Relaxed structures: LaYFe2CSi2

A uniaxial stress strained LaYFe2CSi2 along [010]. Positive strain is tensile. Indices refer to the conventional cell of the ordered crystal (Cm). The atoms and the rest of the lattice relaxed, so that the only stress is the imposed one.

LaYFe2CSi2 (Cm), relaxed in HSE03:
{"group": "Cm", "cell": {"a": 10.696, "b": 3.962, "c": 6.915, "beta": 129.16}, "sites": [["C", "2a", 0.0039, 0, 0.0121], ["Fe", "2a", 0.1965, 0, 0.0898], ["Fe", "2a", 0.3066, 0.5, 0.9164], ["La", "2a", 0.4401, 0, 0.6956], ["Si", "2a", 0.1782, 0, 0.7428], ["Si", "2a", 0.3228, 0.5, 0.2559], ["Y", "2a", 0.0519, 0.5, 0.2874]]}

LaYFe2CSi2 (Cm), -2.4% uniaxial strain along [010], relaxed in r2SCAN:
{"group": "Cm", "cell": {"a": 10.802, "b": 3.877, "c": 6.965, "beta": 127.81}, "sites": [["C", "2a", 0.0035, 0, 0.0126], ["Fe", "2a", 0.1933, 0, 0.0856], ["Fe", "2a", 0.3088, 0.5, 0.9193], ["La", "2a", 0.4406, 0, 0.695], ["Si", "2a", 0.1807, 0, 0.7424], ["Si", "2a", 0.3199, 0.5, 0.2545], ["Y", "2a", 0.0531, 0.5, 0.2905]]}

LaYFe2CSi2 (Cm), -2.4% uniaxial strain along [010], relaxed in PBEsol:
{"group": "Cm", "cell": {"a": 10.706, "b": 3.864, "c": 6.917, "beta": 129.04}, "sites": [["C", "2a", 0.004, 0, 0.0132], ["Fe", "2a", 0.1967, 0, 0.0882], ["Fe", "2a", 0.3053, 0.5, 0.9154], ["La", "2a", 0.4371, 0, 0.6963], ["Si", "2a", 0.1708, 0, 0.7305], ["Si", "2a", 0.3294, 0.5, 0.265], ["Y", "2a", 0.0568, 0.5, 0.2913]]}

LaYFe2CSi2 (Cm), -2.4% uniaxial strain along [010], relaxed in HSE06:
{"group": "Cm", "cell": {"a": 10.722, "b": 3.866, "c": 6.929, "beta": 128.41}, "sites": [["C", "2a", 0.0036, 0, 0.0119], ["Fe", "2a", 0.1945, 0, 0.0876], ["Fe", "2a", 0.3082, 0.5, 0.9185], ["La", "2a", 0.4404, 0, 0.6947], ["Si", "2a", 0.1799, 0, 0.7448], ["Si", "2a", 0.3214, 0.5, 0.2535], ["Y", "2a", 0.052, 0.5, 0.2889]]}

LaYFe2CSi2 (Cm), -2.4% uniaxial strain along [010], relaxed in HSE03:
{"group": "Cm", "cell": {"a": 10.736, "b": 3.867, "c": 6.936, "beta": 128.38}, "sites": [["C", "2a", 0.0036, 0, 0.012], ["Fe", "2a", 0.1941, 0, 0.0868], ["Fe", "2a", 0.3085, 0.5, 0.9191], ["La", "2a", 0.4404, 0, 0.6947], ["Si", "2a", 0.1802, 0, 0.7445], ["Si", "2a", 0.321, 0.5, 0.2536], ["Y", "2a", 0.0523, 0.5, 0.2892]]}

LaYFe2CSi2 (Cm), -1.2% uniaxial strain along [010], relaxed in r2SCAN:
{"group": "Cm", "cell": {"a": 10.779, "b": 3.925, "c": 6.954, "beta": 128.27}, "sites": [["C", "2a", 0.0037, 0, 0.0128], ["Fe", "2a", 0.1946, 0, 0.0873], ["Fe", "2a", 0.3077, 0.5, 0.9177], ["La", "2a", 0.4405, 0, 0.6956], ["Si", "2a", 0.1798, 0, 0.7419], ["Si", "2a", 0.3209, 0.5, 0.2554], ["Y", "2a", 0.0528, 0.5, 0.2894]]}

LaYFe2CSi2 (Cm), -1.2% uniaxial strain along [010], relaxed in PBEsol:
{"group": "Cm", "cell": {"a": 10.683, "b": 3.911, "c": 6.9, "beta": 129.39}, "sites": [["C", "2a", 0.0042, 0, 0.0133], ["Fe", "2a", 0.1979, 0, 0.0899], ["Fe", "2a", 0.3043, 0.5, 0.9137], ["La", "2a", 0.4372, 0, 0.6969], ["Si", "2a", 0.1701, 0, 0.7302], ["Si", "2a", 0.3299, 0.5, 0.2656], ["Y", "2a", 0.0563, 0.5, 0.2904]]}

LaYFe2CSi2 (Cm), -1.2% uniaxial strain along [010], relaxed in HSE06:
{"group": "Cm", "cell": {"a": 10.702, "b": 3.914, "c": 6.92, "beta": 128.81}, "sites": [["C", "2a", 0.0038, 0, 0.012], ["Fe", "2a", 0.1957, 0, 0.089], ["Fe", "2a", 0.3072, 0.5, 0.9172], ["La", "2a", 0.4403, 0, 0.6952], ["Si", "2a", 0.179, 0, 0.744], ["Si", "2a", 0.3222, 0.5, 0.2546], ["Y", "2a", 0.0518, 0.5, 0.288]]}

LaYFe2CSi2 (Cm), -1.2% uniaxial strain along [010], relaxed in HSE03:
{"group": "Cm", "cell": {"a": 10.715, "b": 3.915, "c": 6.926, "beta": 128.79}, "sites": [["C", "2a", 0.0038, 0, 0.0121], ["Fe", "2a", 0.1954, 0, 0.0884], ["Fe", "2a", 0.3075, 0.5, 0.9177], ["La", "2a", 0.4403, 0, 0.6952], ["Si", "2a", 0.1792, 0, 0.7438], ["Si", "2a", 0.3219, 0.5, 0.2547], ["Y", "2a", 0.0521, 0.5, 0.2882]]}

LaYFe2CSi2 (Cm), +1.2% uniaxial strain along [010], relaxed in r2SCAN:
{"group": "Cm", "cell": {"a": 10.737, "b": 4.02, "c": 6.932, "beta": 129.05}, "sites": [["C", "2a", 0.004, 0, 0.0129], ["Fe", "2a", 0.1969, 0, 0.0902], ["Fe", "2a", 0.3059, 0.5, 0.9147], ["La", "2a", 0.4402, 0, 0.6964], ["Si", "2a", 0.1774, 0, 0.7401], ["Si", "2a", 0.323, 0.5, 0.2576], ["Y", "2a", 0.0526, 0.5, 0.288]]}

LaYFe2CSi2 (Cm), +1.2% uniaxial strain along [010], relaxed in PBEsol:
{"group": "Cm", "cell": {"a": 10.638, "b": 4.006, "c": 6.865, "beta": 129.95}, "sites": [["C", "2a", 0.0044, 0, 0.0134], ["Fe", "2a", 0.2001, 0, 0.0931], ["Fe", "2a", 0.3025, 0.5, 0.9104], ["La", "2a", 0.4375, 0, 0.6977], ["Si", "2a", 0.1688, 0, 0.7292], ["Si", "2a", 0.3309, 0.5, 0.267], ["Y", "2a", 0.0558, 0.5, 0.2891]]}

LaYFe2CSi2 (Cm), +1.2% uniaxial strain along [010], relaxed in HSE06:
{"group": "Cm", "cell": {"a": 10.667, "b": 4.009, "c": 6.9, "beta": 129.54}, "sites": [["C", "2a", 0.004, 0, 0.0121], ["Fe", "2a", 0.1979, 0, 0.0917], ["Fe", "2a", 0.3055, 0.5, 0.9147], ["La", "2a", 0.44, 0, 0.696], ["Si", "2a", 0.1766, 0, 0.7418], ["Si", "2a", 0.3244, 0.5, 0.2573], ["Y", "2a", 0.0516, 0.5, 0.2865]]}

LaYFe2CSi2 (Cm), +1.2% uniaxial strain along [010], relaxed in HSE03:
{"group": "Cm", "cell": {"a": 10.678, "b": 4.01, "c": 6.904, "beta": 129.51}, "sites": [["C", "2a", 0.004, 0, 0.0122], ["Fe", "2a", 0.1976, 0, 0.0912], ["Fe", "2a", 0.3057, 0.5, 0.915], ["La", "2a", 0.44, 0, 0.696], ["Si", "2a", 0.1769, 0, 0.7416], ["Si", "2a", 0.324, 0.5, 0.2573], ["Y", "2a", 0.0519, 0.5, 0.2867]]}

LaYFe2CSi2 (Cm), +2.4% uniaxial strain along [010], relaxed in r2SCAN:
{"group": "Cm", "cell": {"a": 10.717, "b": 4.068, "c": 6.92, "beta": 129.41}, "sites": [["C", "2a", 0.0042, 0, 0.013], ["Fe", "2a", 0.1981, 0, 0.0917], ["Fe", "2a", 0.3049, 0.5, 0.9132], ["La", "2a", 0.4399, 0, 0.6967], ["Si", "2a", 0.176, 0, 0.7388], ["Si", "2a", 0.3242, 0.5, 0.259], ["Y", "2a", 0.0526, 0.5, 0.2876]]}

LaYFe2CSi2 (Cm), +2.4% uniaxial strain along [010], relaxed in PBEsol:
{"group": "Cm", "cell": {"a": 10.611, "b": 4.054, "c": 6.847, "beta": 130.15}, "sites": [["C", "2a", 0.0046, 0, 0.9957], ["Fe", "2a", 0.2012, 0, 0.3077], ["Fe", "2a", 0.3017, 0.5, 0.6945], ["La", "2a", 0.4375, 0, 0.1771], ["Si", "2a", 0.168, 0, 0.6075], ["Si", "2a", 0.3315, 0.5, 0.3951], ["Y", "2a", 0.0556, 0.5, 0.8224]]}

LaYFe2CSi2 (Cm), +2.4% uniaxial strain along [010], relaxed in HSE06:
{"group": "Cm", "cell": {"a": 10.65, "b": 4.056, "c": 6.887, "beta": 129.86}, "sites": [["C", "2a", 0.0042, 0, 0.0121], ["Fe", "2a", 0.1989, 0, 0.0931], ["Fe", "2a", 0.3046, 0.5, 0.9133], ["La", "2a", 0.4399, 0, 0.6964], ["Si", "2a", 0.1751, 0, 0.7404], ["Si", "2a", 0.3256, 0.5, 0.2588], ["Y", "2a", 0.0517, 0.5, 0.286]]}

LaYFe2CSi2 (Cm), +2.4% uniaxial strain along [010], relaxed in HSE03:
{"group": "Cm", "cell": {"a": 10.661, "b": 4.058, "c": 6.892, "beta": 129.83}, "sites": [["C", "2a", 0.0042, 0, 0.0122], ["Fe", "2a", 0.1986, 0, 0.0926], ["Fe", "2a", 0.3049, 0.5, 0.9137], ["La", "2a", 0.4398, 0, 0.6964], ["Si", "2a", 0.1754, 0, 0.7402], ["Si", "2a", 0.3252, 0.5, 0.2588], ["Y", "2a", 0.0518, 0.5, 0.2862]]}

LaYFe2CSi2 (Cm), +2.4% uniaxial strain along [010], other dimensions held, relaxed in r2SCAN:
{"group": "Cm", "cell": {"a": 10.758, "b": 4.068, "c": 6.943, "beta": 128.67}, "sites": [["C", "2a", 0.0038, 0, 0.0123], ["Fe", "2a", 0.1964, 0, 0.0903], ["Fe", "2a", 0.3067, 0.5, 0.9154], ["La", "2a", 0.4415, 0, 0.6967], ["Si", "2a", 0.1802, 0, 0.7438], ["Si", "2a", 0.3203, 0.5, 0.2552], ["Y", "2a", 0.0511, 0.5, 0.2864]]}

LaYFe2CSi2 (Cm), +2.4% uniaxial strain along [010], other dimensions held, relaxed in PBEsol:
{"group": "Cm", "cell": {"a": 10.661, "b": 4.054, "c": 6.883, "beta": 129.69}, "sites": [["C", "2a", 0.0042, 0, 0.0127], ["Fe", "2a", 0.1998, 0, 0.0934], ["Fe", "2a", 0.3031, 0.5, 0.9108], ["La", "2a", 0.4387, 0, 0.698], ["Si", "2a", 0.1711, 0, 0.7325], ["Si", "2a", 0.3287, 0.5, 0.2648], ["Y", "2a", 0.0544, 0.5, 0.2878]]}

LaYFe2CSi2 (Cm), +2.4% uniaxial strain along [010], other dimensions held, relaxed in HSE06:
{"group": "Cm", "cell": {"a": 10.686, "b": 4.056, "c": 6.909, "beta": 129.18}, "sites": [["C", "2a", 0.0039, 0, 0.0116], ["Fe", "2a", 0.1974, 0, 0.0917], ["Fe", "2a", 0.3062, 0.5, 0.9153], ["La", "2a", 0.4413, 0, 0.6964], ["Si", "2a", 0.1791, 0, 0.7451], ["Si", "2a", 0.3218, 0.5, 0.255], ["Y", "2a", 0.0502, 0.5, 0.2849]]}

LaYFe2CSi2 (Cm), +2.4% uniaxial strain along [010], other dimensions held, relaxed in HSE03:
{"group": "Cm", "cell": {"a": 10.697, "b": 4.058, "c": 6.915, "beta": 129.16}, "sites": [["C", "2a", 0.0038, 0, 0.0116], ["Fe", "2a", 0.1971, 0, 0.0912], ["Fe", "2a", 0.3064, 0.5, 0.9157], ["La", "2a", 0.4413, 0, 0.6964], ["Si", "2a", 0.1794, 0, 0.745], ["Si", "2a", 0.3215, 0.5, 0.255], ["Y", "2a", 0.0505, 0.5, 0.2851]]}
